Relaxed structures: LaCuSb

In LaCuSb, every Cu atom was replaced by Ni or Ag. Each began in the structure of LaCuSb, and the atoms and the lattice relaxed within its symmetry.

LaCuSb (P63/mmc), relaxed in BEEF-vdW (VASP):
{"group": "P6_3/mmc", "cell": {"a": 4.56, "c": 16.902}, "sites": [["Cu", "4f", "1/3", "2/3", 0.1629], ["La", "2a", 0, 0, 0], ["La", "2b", 0, 0, 0.25], ["Sb", "4f", "1/3", "2/3", 0.6178]]}

LaCuSb (P63/mmc), relaxed in HSE06 (our DFT code):
{"group": "P6_3/mmc", "cell": {"a": 4.502, "c": 16.943}, "sites": [["Cu", "4f", "1/3", "2/3", 0.1587], ["La", "2a", 0, 0, 0], ["La", "2b", 0, 0, 0.25], ["Sb", "4f", "1/3", "2/3", 0.6188]]}

LaNiSb (P63/mmc), relaxed in r2SCAN (our DFT code):
{"group": "P6_3/mmc", "cell": {"a": 4.4, "c": 17.065}, "sites": [["La", "2a", 0, 0, 0], ["La", "2b", 0, 0, 0.25], ["Ni", "4f", "1/3", "2/3", 0.1284], ["Sb", "4f", "1/3", "2/3", 0.6235]]}

LaNiSb (P63/mmc), relaxed in BEEF-vdW (VASP):
{"group": "P6_3/mmc", "cell": {"a": 4.462, "c": 16.849}, "sites": [["La", "2a", 0, 0, 0], ["La", "2b", 0, 0, 0.25], ["Ni", "4f", "1/3", "2/3", 0.1301], ["Sb", "4f", "1/3", "2/3", 0.6227]]}

LaNiSb (P63/mmc), relaxed in HSE06 (our DFT code):
{"group": "P6_3/mmc", "cell": {"a": 4.415, "c": 16.754}, "sites": [["La", "2a", 0, 0, 0], ["La", "2b", 0, 0, 0.25], ["Ni", "4f", "1/3", "2/3", 0.1279], ["Sb", "4f", "1/3", "2/3", 0.6233]]}

LaAgSb (P63/mmc), relaxed in PBEsol (our DFT code):
{"group": "P6_3/mmc", "cell": {"a": 4.668, "c": 16.523}, "sites": [["Ag", "4f", "1/3", "2/3", 0.1583], ["La", "2a", 0, 0, 0], ["La", "2b", 0, 0, 0.25], ["Sb", "4f", "1/3", "2/3", 0.6133]]}

LaAgSb (P63/mmc), relaxed in BEEF-vdW (VASP):
{"group": "P6_3/mmc", "cell": {"a": 4.791, "c": 16.852}, "sites": [["Ag", "4f", "1/3", "2/3", 0.1595], ["La", "2a", 0, 0, 0], ["La", "2b", 0, 0, 0.25], ["Sb", "4f", "1/3", "2/3", 0.6115]]}

LaAgSb (P63/mmc), relaxed in HSE06 (our DFT code):
{"group": "P6_3/mmc", "cell": {"a": 4.714, "c": 16.911}, "sites": [["Ag", "4f", "1/3", "2/3", 0.1589], ["La", "2a", 0, 0, 0], ["La", "2b", 0, 0, 0.25], ["Sb", "4f", "1/3", "2/3", 0.6129]]}

LaAgSb (P63/mmc), held on the lattice of LaCuSb, relaxed in r2SCAN (our DFT code):
{"group": "P6_3/mmc", "cell": {"a": 4.494, "c": 17.05}, "sites": [["Ag", "4f", "1/3", "2/3", 0.1576], ["La", "2a", 0, 0, 0], ["La", "2b", 0, 0, 0.25], ["Sb", "4f", "1/3", "2/3", 0.6117]]}

LaAgSb (P63/mmc), held on the lattice of LaCuSb, relaxed in PBEsol (our DFT code):
{"group": "P6_3/mmc", "cell": {"a": 4.448, "c": 16.654}, "sites": [["Ag", "4f", "1/3", "2/3", 0.1553], ["La", "2a", 0, 0, 0], ["La", "2b", 0, 0, 0.25], ["Sb", "4f", "1/3", "2/3", 0.6123]]}

LaAgSb (P63/mmc), held on the lattice of LaCuSb, relaxed in BEEF-vdW (VASP):
{"group": "P6_3/mmc", "cell": {"a": 4.56, "c": 16.902}, "sites": [["Ag", "4f", "1/3", "2/3", 0.1563], ["La", "2a", 0, 0, 0], ["La", "2b", 0, 0, 0.25], ["Sb", "4f", "1/3", "2/3", 0.6113]]}

LaAgSb (P63/mmc), held on the lattice of LaCuSb, relaxed in HSE06 (our DFT code):
{"group": "P6_3/mmc", "cell": {"a": 4.502, "c": 16.943}, "sites": [["Ag", "4f", "1/3", "2/3", 0.1556], ["La", "2a", 0, 0, 0], ["La", "2b", 0, 0, 0.25], ["Sb", "4f", "1/3", "2/3", 0.6124]]}
